Relaxed structures: Ag2NiSn

Biaxial strain was applied to Ag2NiSn in the (001) plane. Positive strain is tensile. Indices refer to the conventional cell of the ordered crystal (Pm). The atoms and the rest of the lattice relaxed, so that the only stress is the imposed one.

Ag2NiSn (Pm), +0.75% biaxial strain in the (001) plane, relaxed in PBEsol:
{"group": "Pm", "cell": {"a": 5.232, "b": 4.479, "c": 5.602, "beta": 90.58}, "sites": [["Ag", "1a", 0.1156, 0, 0.215], ["Ag", "1a", 0.191, 0, 0.7277], ["Ag", "1a", 0.6935, 0, 0.5287], ["Ag", "1b", 0.8763, 0.5, 0.792], ["Ni", "1b", 0.3724, 0.5, 0.9849], ["Ni", "1b", 0.7946, 0.5, 0.2657], ["Sn", "1a", 0.6276, 0, 0.0311], ["Sn", "1b", 0.3291, 0.5, 0.4549]]}

Ag2NiSn (Pm), +1.5% biaxial strain in the (001) plane, relaxed in PBEsol:
{"group": "Pm", "cell": {"a": 5.271, "b": 4.512, "c": 5.555, "beta": 90.89}, "sites": [["Ag", "1a", 0.1121, 0, 0.2125], ["Ag", "1a", 0.1917, 0, 0.7243], ["Ag", "1a", 0.6946, 0, 0.5321], ["Ag", "1b", 0.8804, 0.5, 0.7955], ["Ni", "1b", 0.3782, 0.5, 0.979], ["Ni", "1b", 0.7913, 0.5, 0.2705], ["Sn", "1a", 0.6244, 0, 0.0333], ["Sn", "1b", 0.3273, 0.5, 0.4527]]}

Ag2NiSn (Pm), +2.25% biaxial strain in the (001) plane, relaxed in PBEsol:
{"group": "Pm", "cell": {"a": 5.31, "b": 4.546, "c": 5.51, "beta": 91.19}, "sites": [["Ag", "1a", 0.1079, 0, 0.2094], ["Ag", "1a", 0.1931, 0, 0.7206], ["Ag", "1a", 0.6964, 0, 0.5362], ["Ag", "1b", 0.8851, 0.5, 0.7998], ["Ni", "1b", 0.3842, 0.5, 0.9727], ["Ni", "1b", 0.7878, 0.5, 0.2754], ["Sn", "1a", 0.6205, 0, 0.0362], ["Sn", "1b", 0.3249, 0.5, 0.4496]]}

Ag2NiSn (Pm), +2.25% biaxial strain in the (001) plane, other dimensions held, relaxed in PBEsol:
{"group": "Pm", "cell": {"a": 5.31, "b": 4.546, "c": 5.654, "beta": 90.28}, "sites": [["Ag", "1a", 0.1113, 0, 0.2126], ["Ag", "1a", 0.1951, 0, 0.7259], ["Ag", "1a", 0.6987, 0, 0.5316], ["Ag", "1b", 0.8819, 0.5, 0.7945], ["Ni", "1b", 0.3764, 0.5, 0.985], ["Ni", "1b", 0.7854, 0.5, 0.2651], ["Sn", "1a", 0.6247, 0, 0.033], ["Sn", "1b", 0.3265, 0.5, 0.4523]]}
